Relaxed structures: Pb3O4

In Pb3O4, one Pb atom in 12 (site 2 of 2) was replaced by Fe or Cu. All runs used one cell of 28 atoms, in which the atoms and the lattice relaxed.

Pb3O4 (Pbam), relaxed in HSE12s:
{"group": "Pbam", "cell": {"a": 7.158, "b": 9.87, "c": 3.414}, "sites": [["O", "4g", 0.1548, 0.1837, 0], ["O", "4h", 0.1422, 0.9039, 0.5], ["Pb", "2a", 0, 0, 0], ["Pb", "4h", 0.0405, 0.3088, 0.5]]}

Fe substituting for Pb (site 2 of 2) in Pb3O4 (Pbam), 1 in 12, spin-polarized, relaxed in HSE06:
28
Lattice="0 0 6.843 7.4918 -0.0179 3.4215 -0.0397 9.8439 0" pbc="T T T"
Pb 0.443 3.097 1.711
O 2.691 3.961 1.711
Pb 3.222 7.996 1.711
O 0.901 8.856 1.711
O 1.191 1.777 3.401
Pb 3.657 4.948 3.423
O 2.464 6.726 3.409
O 6.229 8.046 3.418
O 4.878 3.191 3.462
O 6.496 1.001 5.132
Pb 4.363 1.799 5.132
Fe 1.364 2.54 5.132
O 2.518 4.051 5.132
O 4.642 5.904 5.132
Pb 6.999 6.81 5.132
Pb 3.208 7.981 5.132
O 0.974 8.885 5.132
O 4.878 3.191 6.802
Pb 3.657 4.948 6.841
O 6.229 8.046 6.847
Pb 7.461 -0.012 6.867
O 1.191 1.777 6.864
O 2.464 6.726 6.856
O 6.422 0.894 8.554
Pb 4.266 1.897 8.554
O 4.666 5.948 8.554
Pb 6.928 6.733 8.554
Pb 7.461 -0.012 10.24

Fe substituting for Pb (site 2 of 2) in Pb3O4 (Pbam), 1 in 12, spin-polarized, relaxed in PBEsol (doubtful: it relaxed to a cell whose proportions differ from the given one's by over 8%):
28
Lattice="0 0 6.8972 6.8603 -0.097 3.4486 -0.1388 9.9293 0" pbc="T T T"
Pb -0.003 3.143 1.724
O 2.259 3.967 1.724
Pb 3.286 8.004 1.724
O 0.942 9.005 1.724
O 1.099 1.912 3.416
O 2.197 6.841 3.433
O 5.641 7.954 3.439
Pb 0.013 0.002 3.453
O 4.346 3.073 3.547
Pb 3.235 4.928 3.458
O 5.774 0.83 5.173
Pb 3.588 1.688 5.173
Fe 0.819 2.567 5.173
O 1.897 4.097 5.173
O 4.303 5.817 5.173
Pb 6.686 6.781 5.173
Pb 3.231 7.999 5.173
O 0.949 9.009 5.173
O 4.346 3.073 6.798
Pb 0.013 0.002 6.893
O 1.099 1.912 6.929
Pb 3.235 4.928 6.888
O 2.197 6.841 6.913
O 5.641 7.954 6.907
O 5.998 1.07 8.621
Pb 3.604 1.879 8.621
O 4.333 5.844 8.621
Pb 6.654 6.7 8.621

Fe substituting for Pb (site 2 of 2) in Pb3O4 (Pbam), 1 in 12, spin-polarized, relaxed in r2SCAN:
28
Lattice="0 0 6.8926 7.0231 -0.0873 3.4463 -0.1282 9.9135 0" pbc="T T T"
Pb 0.115 3.131 1.723
O 2.364 3.97 1.723
Pb 3.267 8.002 1.723
O 0.919 8.971 1.723
O 1.118 1.871 3.385
O 2.269 6.814 3.43
O 5.8 7.97 3.432
Pb 0.007 0.006 3.452
O 4.464 3.101 3.525
Pb 3.33 4.929 3.457
O 5.94 0.845 5.169
Pb 3.769 1.718 5.169
Fe 0.906 2.563 5.169
O 2.064 4.088 5.169
O 4.377 5.839 5.169
Pb 6.751 6.781 5.169
Pb 3.205 8 5.169
O 0.946 8.981 5.169
O 4.464 3.101 6.814
Pb 0.007 0.006 6.887
Pb 3.33 4.929 6.882
O 2.269 6.814 6.909
O 5.8 7.97 6.907
O 1.118 1.871 6.954
O 6.141 1.03 8.616
Pb 3.774 1.876 8.616
O 4.407 5.872 8.616
Pb 6.712 6.69 8.616

Fe substituting for Pb (site 2 of 2) in Pb3O4 (Pbam), 1 in 12, spin-polarized, relaxed in r2SCAN+rVV10 (doubtful: it relaxed to a cell whose proportions differ from the given one's by over 8%):
28
Lattice="0 0 6.8628 6.8443 -0.0891 3.4314 -0.1298 9.8438 0" pbc="T T T"
Pb -0.019 3.139 1.716
O 2.248 3.965 1.716
Pb 3.308 7.964 1.716
O 0.954 8.938 1.716
Pb 0.013 0.007 3.435
O 1.061 1.899 3.359
Pb 3.242 4.888 3.442
O 2.232 6.796 3.414
O 5.672 7.88 3.42
O 4.319 3.036 3.518
O 5.735 0.804 5.147
Pb 3.556 1.662 5.147
Fe 0.757 2.59 5.147
O 1.935 4.103 5.147
O 4.314 5.766 5.147
Pb 6.703 6.707 5.147
Pb 3.246 7.956 5.147
O 0.967 8.943 5.147
O 4.319 3.036 6.776
Pb 0.013 0.007 6.859
O 1.061 1.899 6.935
Pb 3.242 4.888 6.852
O 2.232 6.796 6.88
O 5.672 7.88 6.874
O 5.947 1.022 8.579
Pb 3.553 1.837 8.579
O 4.345 5.797 8.579
Pb 6.659 6.606 8.579

Fe substituting for Pb (site 2 of 2) in Pb3O4 (Pbam), 1 in 12, spin-polarized, relaxed in HSE12s:
28
Lattice="0 0 6.8003 7.4988 -0.0131 3.4002 -0.0336 9.7594 0" pbc="T T T"
Pb 0.484 3.081 1.7
O 2.705 3.936 1.7
Pb 3.178 7.949 1.7
O 0.895 8.773 1.7
O 1.189 1.75 3.363
O 4.888 3.173 3.435
Pb 3.666 4.909 3.403
O 2.477 6.668 3.389
O 6.248 7.985 3.392
O 6.501 0.987 5.1
Pb 4.399 1.788 5.1
Fe 1.365 2.518 5.1
O 2.558 4.014 5.1
O 4.646 5.86 5.1
Pb 6.96 6.734 5.1
Pb 3.177 7.933 5.1
O 0.975 8.818 5.1
Pb 7.47 -0.009 6.821
O 1.189 1.75 6.838
O 4.888 3.173 6.766
Pb 3.666 4.909 6.798
O 2.477 6.668 6.811
O 6.248 7.985 6.808
O 6.456 0.905 8.5
Pb 4.311 1.87 8.5
O 4.666 5.899 8.5
Pb 6.891 6.658 8.5
Pb 7.47 -0.009 10.18

Cu substituting for Pb (site 2 of 2) in Pb3O4 (Pbam), 1 in 12, spin-polarized, relaxed in HSE06:
28
Lattice="0 0 6.8961 7.1885 -0.1325 3.448 -0.2011 9.8153 0" pbc="T T T"
Pb 0.236 3.094 1.724
O 2.487 3.843 1.724
Pb 3.149 7.859 1.724
O 0.815 8.861 1.724
O 1.178 1.829 3.347
Pb 0.037 0.036 3.438
O 2.236 6.651 3.437
O 5.857 7.932 3.427
O 4.604 3.101 3.503
Pb 3.356 4.828 3.471
O 6.125 0.836 5.172
Pb 3.949 1.744 5.172
Cu 0.892 2.402 5.172
O 2.247 3.853 5.172
O 4.349 5.786 5.172
Pb 6.692 6.701 5.172
Pb 3.064 7.884 5.172
O 0.836 8.874 5.172
O 4.604 3.101 6.841
Pb 0.037 0.036 6.906
Pb 3.356 4.828 6.873
O 2.236 6.651 6.907
O 5.857 7.932 6.917
O 1.178 1.829 6.997
O 6.438 1.074 8.62
Pb 3.971 1.865 8.62
O 4.384 5.821 8.62
Pb 6.664 6.625 8.62

Cu substituting for Pb (site 2 of 2) in Pb3O4 (Pbam), 1 in 12, spin-polarized, relaxed in PBEsol:
28
Lattice="0 0 6.9102 6.8289 -0.1299 3.4551 -0.1867 9.8483 0" pbc="T T T"
Pb -0.056 3.127 1.728
O 2.228 3.911 1.728
Pb 3.264 7.912 1.728
O 0.914 8.95 1.728
Pb 0.03 0.026 3.445
O 1.075 1.916 3.362
O 2.155 6.762 3.443
O 5.592 7.874 3.444
O 4.329 3.028 3.529
Pb 3.183 4.849 3.473
O 5.696 0.774 5.183
Pb 3.496 1.702 5.183
Cu 0.695 2.47 5.183
O 1.962 3.958 5.183
O 4.25 5.757 5.183
Pb 6.636 6.691 5.183
Pb 3.199 7.928 5.183
O 0.902 8.941 5.183
O 4.329 3.028 6.837
Pb 0.03 0.026 6.92
Pb 3.183 4.849 6.892
O 2.155 6.762 6.922
O 5.592 7.874 6.921
O 1.075 1.916 7.003
O 6.011 1.072 8.638
Pb 3.53 1.846 8.638
O 4.281 5.776 8.638
Pb 6.612 6.615 8.638

Cu substituting for Pb (site 2 of 2) in Pb3O4 (Pbam), 1 in 12, spin-polarized, relaxed in r2SCAN:
28
Lattice="0 0 6.9157 6.9786 -0.133 3.4579 -0.1953 9.8445 0" pbc="T T T"
Pb 0.062 3.122 1.729
O 2.329 3.892 1.729
Pb 3.221 7.909 1.729
O 0.878 8.922 1.729
Pb 0.033 0.027 3.448
O 1.11 1.889 3.362
O 2.196 6.735 3.446
O 5.712 7.888 3.44
O 4.438 3.056 3.521
Pb 3.253 4.848 3.478
O 5.867 0.792 5.187
Pb 3.677 1.719 5.187
Cu 0.762 2.451 5.187
O 2.074 3.918 5.187
O 4.294 5.775 5.187
Pb 6.663 6.689 5.187
Pb 3.145 7.927 5.187
O 0.878 8.922 5.187
Pb 0.033 0.027 6.926
O 4.438 3.056 6.853
Pb 3.253 4.848 6.896
O 2.196 6.735 6.928
O 5.712 7.888 6.933
O 1.11 1.889 7.012
O 6.18 1.069 8.645
Pb 3.708 1.848 8.645
O 4.327 5.801 8.645
Pb 6.633 6.603 8.645

Cu substituting for Pb (site 2 of 2) in Pb3O4 (Pbam), 1 in 12, spin-polarized, relaxed in r2SCAN+rVV10:
28
Lattice="0 0 6.8809 6.821 -0.1235 3.4404 -0.1792 9.778 0" pbc="T T T"
Pb -0.046 3.129 1.72
O 2.227 3.903 1.72
O 0.92 8.889 1.72
O 1.056 1.91 3.342
Pb 0.031 0.023 3.433
O 2.177 6.729 3.426
O 5.614 7.806 3.426
O 4.318 3.003 3.508
Pb 3.186 4.821 3.458
O 5.686 0.763 5.161
Pb 3.505 1.675 5.161
Cu 0.665 2.48 5.161
O 1.959 3.951 5.161
O 4.252 5.715 5.161
Pb 6.639 6.626 5.161
Pb 3.197 7.896 5.161
O 0.911 8.882 5.161
O 4.318 3.003 6.813
Pb 0.031 0.023 6.889
Pb 3.186 4.821 6.863
O 2.177 6.729 6.895
O 5.614 7.806 6.895
O 1.056 1.91 6.979
O 5.983 1.052 8.601
Pb 3.524 1.811 8.601
O 4.286 5.74 8.601
Pb 6.599 6.526 8.601
Pb 3.27 7.886 8.601

Cu substituting for Pb (site 2 of 2) in Pb3O4 (Pbam), 1 in 12, spin-polarized, relaxed in HSE12s:
28
Lattice="0 0 6.8467 7.1977 -0.1257 3.4233 -0.1934 9.7399 0" pbc="T T T"
Pb 0.287 3.079 1.712
O 2.509 3.818 1.712
Pb 3.112 7.814 1.712
O 0.805 8.785 1.712
O 1.18 1.804 3.32
Pb 0.037 0.034 3.414
Pb 3.365 4.794 3.448
O 2.246 6.597 3.412
O 5.875 7.884 3.399
O 4.616 3.088 3.476
O 6.148 0.836 5.135
Pb 4.006 1.724 5.135
Cu 0.919 2.389 5.135
O 2.267 3.833 5.135
O 4.348 5.748 5.135
Pb 6.663 6.643 5.135
Pb 3.031 7.839 5.135
O 0.835 8.811 5.135
O 4.616 3.088 6.794
Pb 3.365 4.794 6.822
Pb 0.037 0.034 6.856
O 1.18 1.804 6.95
O 2.246 6.597 6.858
O 5.875 7.884 6.871
O 6.453 1.07 8.558
Pb 4.028 1.841 8.558
O 4.38 5.786 8.558
Pb 6.628 6.565 8.558
